Crystal record: HfZr2TaN4 (P3m1)

This crystal was built from HfTi2TaN4 (P3m1; itself made from HfN by substitution) by replacing Ti by Zr.

The geometry is from PBE (GPAW, 850 eV cutoff) under symmetry constraints. Values from the machine-learned potential PET-OMAD-S follow a separate relaxation.

Computing times, on virtual CPUs of a shared server
Method | k-points | One run
PBE (GPAW) | 12×12×2 | 5.4 min on 8 CPUs
SCAN (VASP) | 12×12×2 | not given
PET-OMAD-S | n/a | under 1 s on 1 CPU
One run is the wall time to compute the 16-atom cell from scratch, at fixed geometry with those k-points, plus any analysis of its bands, orbitals and charges, which differs between methods.

The density of states is a broadened average over interpolated bands, and can be 20% or more from the value at the Fermi level itself.

Formation energy (eV/atom): PBE gives −1.520, PET-OMAD-S gives −1.776
Volume per atom (Å³): PBE gives 11.61, PET-OMAD-S gives 11.27
Bulk modulus (GPa): PET-OMAD-S gives 252
Density of states within 0.4 eV of E_F (states/eV per atom): PBE gives 0.32

It has no band gap in PBE.

At 0 K, PET-OMAD-S finds no imaginary vibration in a supercell of 64 atoms.

data_HfZr2TaN4
_symmetry_space_group_name_H-M 'P3m1'
_symmetry_Int_Tables_number 156
_cell_length_a 3.118
_cell_length_b 3.118
_cell_length_c 22.055
_cell_angle_alpha 90
_cell_angle_beta 90
_cell_angle_gamma 120
loop_
_atom_site_label
_atom_site_fract_x
_atom_site_fract_y
_atom_site_fract_z
N1 0 0 0.9966
N2 0 0 0.1248
N3 0 0 0.2508
N4 0 0 0.375
N5 0 0 0.5012
N6 0 0 0.6273
N7 0 0 0.7468
N8 0 0 0.8775
Zr1 0.6667 0.3333 0.1875
Zr2 0.3333 0.6667 0.0632
Zr3 0.6667 0.3333 0.4379
Zr4 0.3333 0.6667 0.8123
Hf1 0.3333 0.6667 0.3127
Hf2 0.3333 0.6667 0.5617
Ta1 0.6667 0.3333 0.6874
Ta2 0.6667 0.3333 0.9371